Relaxed structures: AgInS2

The amount of Zn in AgInS2 was varied, by putting it in place of one Ag atom in cells of 32 and 16 atoms. In each cell the atoms and the lattice relaxed.

Zn substituting for Ag in AgInS2 (I-42d), 12.5% Zn, relaxed in r2SCAN (VASP):
{"group": "I-4", "cell": {"a": 8.27, "c": 22.948}, "sites": [["Ag", "2b", 0, 0, 0.5], ["Ag", "2c", 0, 0.5, 0.25], ["Ag", "2d", 0, 0.5, 0.75], ["Ag", "8g", 0.2442, 0.7503, 0.8771], ["In", "4e", 0, 0, 0.2535], ["In", "4f", 0, 0.5, 0.0017], ["In", "8g", 0.2424, 0.7494, 0.126], ["S", "8g", 0.0003, 0.2422, 0.1891], ["S", "8g", 0.005, 0.2541, 0.4368], ["S", "8g", 0.0062, 0.751, 0.6851], ["S", "8g", 0.0089, 0.2395, 0.942], ["Zn", "2a", 0, 0, 0]]}

Zn substituting for Ag in AgInS2 (I-42d), 12.5% Zn, relaxed in PBE (VASP):
{"group": "I-4", "cell": {"a": 8.331, "c": 23.228}, "sites": [["Ag", "2b", 0, 0, 0.5], ["Ag", "2c", 0, 0.5, 0.25], ["Ag", "2d", 0, 0.5, 0.75], ["Ag", "8g", 0.2453, 0.7509, 0.8767], ["In", "4e", 0, 0, 0.2531], ["In", "4f", 0, 0.5, 0.0023], ["In", "8g", 0.2434, 0.7495, 0.126], ["S", "8g", 0.0003, 0.2435, 0.1889], ["S", "8g", 0.0041, 0.2527, 0.4367], ["S", "8g", 0.0048, 0.7504, 0.6854], ["S", "8g", 0.007, 0.2404, 0.9417], ["Zn", "2a", 0, 0, 0]]}

Zn substituting for Ag in AgInS2 (I-42d), 25% Zn, relaxed in r2SCAN (VASP):
16
Lattice="-2.9034 2.8761 5.7858 2.9034 -2.8761 5.7858 5.8885 5.834 0" pbc="T T T"
In 2.944 2.917 0.028
In 2.866 0.006 2.902
In 3.023 5.828 2.902
S 1.447 1.441 4.343
S 4.441 4.393 4.343
In 0 0 5.732
Ag 2.944 2.917 5.796
S -1.493 1.511 7.123
S 7.381 4.323 7.123
S 4.448 1.529 7.31
S 1.44 4.305 7.31
Ag 2.874 0.058 8.652
Ag 3.014 5.776 8.652
S 1.331 1.402 10.196
S 4.557 4.432 10.196
Zn 0 0 11.536

Zn substituting for Ag in AgInS2 (I-42d), 25% Zn, relaxed in PBE (VASP):
16
Lattice="-2.931 2.9142 5.8527 2.931 -2.9142 5.8527 5.9067 5.8731 0" pbc="T T T"
In 2.953 2.937 0.051
In 2.891 0.003 2.931
In 3.016 5.87 2.931
S 1.462 1.458 4.389
S 4.445 4.415 4.389
In 0 0 5.794
Ag 2.953 2.937 5.872
S -1.509 1.527 7.205
S 7.416 4.346 7.205
S 4.45 1.519 7.386
S 1.456 4.354 7.386
Ag 2.895 0.028 8.766
Ag 3.012 5.845 8.766
S 1.357 1.418 10.306
S 4.55 4.455 10.306
Zn 0 0 11.666
